Relaxed structures: CaNiAl

The outermost plane of Ni on both faces of a (010) film of CaNiAl was replaced by Co, Pd or Pt. The film has 12 atoms in its cell. They relaxed, at the in-plane lattice that an earlier step gave it.

A (010) film of CaNiAl, about 8 Å thick (on the ordered crystal's own axes), relaxed in PBEsol:
12
Lattice="5.3939 0 0 0 5.5606 0 0 0 20.1856" pbc="T T F"
Ni 1.348 3.408 6.897
Ca 4.045 4.771 6.997
Al 2.7 2.152 8.311
Al 5.391 2.152 8.311
Ca 1.348 4.823 9.291
Ni 4.045 3.473 9.845
Ni 1.348 2.087 10.341
Ca 4.045 0.738 10.895
Al 0.003 3.409 11.875
Al 2.694 3.409 11.875
Ca 1.348 0.79 13.189
Ni 4.045 2.152 13.289

A (010) film of CaNiAl, about 8 Å thick (on the ordered crystal's own axes), with Co for the outermost Ni, spin-polarized, relaxed in PBEsol:
12
Lattice="5.3939 0 0 0 5.5606 0 0 0 19.3938" pbc="T T F"
Co 1.348 3.356 6.458
Ca 4.045 4.744 6.605
Al 0.005 2.165 7.909
Al 2.692 2.165 7.909
Ca 1.348 4.814 8.875
Ni 4.045 3.461 9.453
Ni 1.348 2.099 9.941
Ca 4.045 0.747 10.519
Al 2.702 3.395 11.484
Al 5.389 3.395 11.484
Ca 1.348 0.817 12.789
Co 4.045 2.205 12.936

A (010) film of CaNiAl, about 8 Å thick (on the ordered crystal's own axes), with Pd for the outermost Ni, relaxed in PBEsol:
12
Lattice="5.3939 0 0 0 5.5606 0 0 0 19.3938" pbc="T T F"
Pd 1.348 3.394 6.328
Ca 4.045 4.81 6.57
Al 2.711 2.149 7.928
Al 5.38 2.149 7.928
Ca 1.348 4.828 8.893
Ni 4.045 3.487 9.453
Ni 1.348 2.074 9.941
Ca 4.045 0.733 10.5
Al 0.014 3.411 11.466
Al 2.683 3.411 11.466
Ca 1.348 0.75 12.824
Pd 4.045 2.167 13.066

A (010) film of CaNiAl, about 8 Å thick (on the ordered crystal's own axes), with Pt for the outermost Ni, relaxed in PBEsol:
12
Lattice="5.3939 0 0 0 5.5606 0 0 0 19.3938" pbc="T T F"
Pt 1.348 3.477 6.405
Ca 4.045 4.787 6.526
Al 2.714 2.149 7.924
Al 5.377 2.149 7.924
Ca 1.348 4.843 8.881
Ni 4.045 3.466 9.465
Ni 1.348 2.094 9.929
Ca 4.045 0.718 10.513
Al 0.017 3.412 11.469
Al 2.68 3.412 11.469
Ca 1.348 0.774 12.868
Pt 4.045 2.084 12.989
